Orthorhombic PdRuFe4 from first principles

PdRuFe4 was derived from RuFe2 (Fmmm; itself made from Fe by substitution) by making a 1 + 1 superlattice of Ru and Pd (001) planes ({110} on the underlying cubic axes).

We optimised the atoms and lattice with plane-wave PBE in VASP, keeping the symmetry. For comparison we relaxed it with the machine-learned potential MACE-MPA-0.

Computing times, on virtual CPUs of a shared server
Method | k-points | One run
PBE (VASP) | 14×14×3 | 4.6 min on 2 CPUs
revTPSS (VASP) | 14×14×3 | 22 min on 6 CPUs
MACE-MPA-0 | n/a | under 1 s on 1 CPU
One run is the wall time to compute the 6-atom cell from scratch, at fixed geometry with those k-points, plus any analysis of its bands, orbitals and charges, which differs between methods.

The density of states is a broadened average over interpolated bands, and can be 20% or more from the value at the Fermi level itself. The spins were started parallel, and another order may lie lower.

{"space_group": "Cmmm (No. 65)", "abc_angstrom": [2.93, 4.285, 12.392], "angles": [90, 90, 90], "sites": [["Fe", "4l", 0, 0.5, 0.1755], ["Fe", "4k", 0, 0, 0.3311], ["Pd", "2a", 0, 0, 0], ["Ru", "2c", 0, 0.5, 0.5]]}

Property | PBE | MACE-MPA-0
Formation energy (eV/atom) | 0.112 | 0.119
Spin moment per atom (μB) | 1.88 | n/a
Volume per atom (Å³) | 12.97 | 13.21
Bulk modulus (GPa) | n/a | 184
Density of states within 0.4 eV of E_F (states/eV per atom) | 0.97 | n/a

It has no band gap in PBE, and the states at the Fermi level are mainly Fe d and Ru d.

At 0 K, MACE-MPA-0 finds it unstable, with imaginary vibration at the zone centre (down to 26i cm⁻¹). In PBE it is unstable against its elements.